Relaxed structures: TaNi3

Films of TaNi3 with (100) faces were cut to different thicknesses. Each has the bulk's composition, and bare surfaces. The in-plane lattice was held at the bulk's, and all atoms relaxed.

The (100) surface of TaNi3 (Pmmn), 4.2 Å film, relaxed in PBE (VASP):
8
Lattice="5.1148 0 0 0 4.5513 0 0 0 15.1249" pbc="T T F"
Ni 0 3.003 6.447
Ni 1.229 0.741 6.518
Ni 3.886 0.741 6.518
Ta 2.557 2.938 6.657
Ta 0 1.613 8.468
Ni 1.329 3.81 8.607
Ni 3.786 3.81 8.607
Ni 2.557 1.549 8.677
